Relaxed structures: TiPtSi2

A uniaxial stress strained TiPtSi2 along [010]. Positive strain is tensile. Indices refer to the conventional cell of the ordered crystal (Pmmm). The atoms and the rest of the lattice relaxed, so that the only stress is the imposed one.

TiPtSi2 (Pmmm), unstable to distortion according to a learned potential, relaxed in r2SCAN (VASP):
{"group": "Pmmm", "cell": {"a": 3.525, "b": 3.802, "c": 4.22}, "sites": [["Pt", "1h", 0.5, 0.5, 0.5], ["Si", "1c", 0, 0, 0.5], ["Si", "1e", 0, 0.5, 0], ["Ti", "1b", 0.5, 0, 0]]}

TiPtSi2 (Pmmm), unstable to distortion according to a learned potential, relaxed in LAK (VASP):
{"group": "Pmmm", "cell": {"a": 3.554, "b": 3.79, "c": 4.258}, "sites": [["Pt", "1h", 0.5, 0.5, 0.5], ["Si", "1c", 0, 0, 0.5], ["Si", "1e", 0, 0.5, 0], ["Ti", "1b", 0.5, 0, 0]]}

TiPtSi2 (Pmmm), -1% uniaxial strain along [010], relaxed in r2SCAN (VASP):
{"group": "Pmmm", "cell": {"a": 3.533, "b": 3.764, "c": 4.256}, "sites": [["Pt", "1h", 0.5, 0.5, 0.5], ["Si", "1c", 0, 0, 0.5], ["Si", "1e", 0, 0.5, 0], ["Ti", "1b", 0.5, 0, 0]]}

TiPtSi2 (Pmmm), -1% uniaxial strain along [010], relaxed in PBEsol (VASP):
{"group": "Pmmm", "cell": {"a": 3.484, "b": 3.825, "c": 4.18}, "sites": [["Pt", "1h", 0.5, 0.5, 0.5], ["Si", "1c", 0, 0, 0.5], ["Si", "1e", 0, 0.5, 0], ["Ti", "1b", 0.5, 0, 0]]}

TiPtSi2 (Pmmm), -1% uniaxial strain along [010], relaxed in LAK (VASP):
{"group": "Pmmm", "cell": {"a": 3.559, "b": 3.764, "c": 4.281}, "sites": [["Pt", "1h", 0.5, 0.5, 0.5], ["Si", "1c", 0, 0, 0.5], ["Si", "1e", 0, 0.5, 0], ["Ti", "1b", 0.5, 0, 0]]}

TiPtSi2 (Pmmm), -2% uniaxial strain along [010], relaxed in r2SCAN (VASP):
{"group": "Pmmm", "cell": {"a": 3.542, "b": 3.726, "c": 4.292}, "sites": [["Pt", "1h", 0.5, 0.5, 0.5], ["Si", "1c", 0, 0, 0.5], ["Si", "1e", 0, 0.5, 0], ["Ti", "1b", 0.5, 0, 0]]}

TiPtSi2 (Pmmm), -2% uniaxial strain along [010], relaxed in PBEsol (VASP):
{"group": "Pmmm", "cell": {"a": 3.493, "b": 3.786, "c": 4.216}, "sites": [["Pt", "1h", 0.5, 0.5, 0.5], ["Si", "1c", 0, 0, 0.5], ["Si", "1e", 0, 0.5, 0], ["Ti", "1b", 0.5, 0, 0]]}

TiPtSi2 (Pmmm), -2% uniaxial strain along [010], relaxed in LAK (VASP):
{"group": "Pmmm", "cell": {"a": 3.57, "b": 3.726, "c": 4.315}, "sites": [["Pt", "1h", 0.5, 0.5, 0.5], ["Si", "1c", 0, 0, 0.5], ["Si", "1e", 0, 0.5, 0], ["Ti", "1b", 0.5, 0, 0]]}

TiPtSi2 (Pmmm), -3% uniaxial strain along [010], relaxed in r2SCAN (VASP):
{"group": "Pmmm", "cell": {"a": 3.554, "b": 3.688, "c": 4.322}, "sites": [["Pt", "1h", 0.5, 0.5, 0.5], ["Si", "1c", 0, 0, 0.5], ["Si", "1e", 0, 0.5, 0], ["Ti", "1b", 0.5, 0, 0]]}

TiPtSi2 (Pmmm), -3% uniaxial strain along [010], relaxed in PBEsol (VASP):
{"group": "Pmmm", "cell": {"a": 3.503, "b": 3.748, "c": 4.25}, "sites": [["Pt", "1h", 0.5, 0.5, 0.5], ["Si", "1c", 0, 0, 0.5], ["Si", "1e", 0, 0.5, 0], ["Ti", "1b", 0.5, 0, 0]]}

TiPtSi2 (Pmmm), -3% uniaxial strain along [010], relaxed in LAK (VASP):
{"group": "Pmmm", "cell": {"a": 3.581, "b": 3.688, "c": 4.345}, "sites": [["Pt", "1h", 0.5, 0.5, 0.5], ["Si", "1c", 0, 0, 0.5], ["Si", "1e", 0, 0.5, 0], ["Ti", "1b", 0.5, 0, 0]]}

TiPtSi2 (Pmmm), -3% uniaxial strain along [010], other dimensions held, relaxed in r2SCAN (VASP):
{"group": "Pmmm", "cell": {"a": 3.525, "b": 3.688, "c": 4.22}, "sites": [["Pt", "1h", 0.5, 0.5, 0.5], ["Si", "1c", 0, 0, 0.5], ["Si", "1e", 0, 0.5, 0], ["Ti", "1b", 0.5, 0, 0]]}

TiPtSi2 (Pmmm), -3% uniaxial strain along [010], other dimensions held, relaxed in PBEsol (VASP):
{"group": "Pmmm", "cell": {"a": 3.478, "b": 3.748, "c": 4.144}, "sites": [["Pt", "1h", 0.5, 0.5, 0.5], ["Si", "1c", 0, 0, 0.5], ["Si", "1e", 0, 0.5, 0], ["Ti", "1b", 0.5, 0, 0]]}

TiPtSi2 (Pmmm), -3% uniaxial strain along [010], other dimensions held, relaxed in LAK (VASP):
{"group": "Pmmm", "cell": {"a": 3.552, "b": 3.688, "c": 4.245}, "sites": [["Pt", "1h", 0.5, 0.5, 0.5], ["Si", "1c", 0, 0, 0.5], ["Si", "1e", 0, 0.5, 0], ["Ti", "1b", 0.5, 0, 0]]}
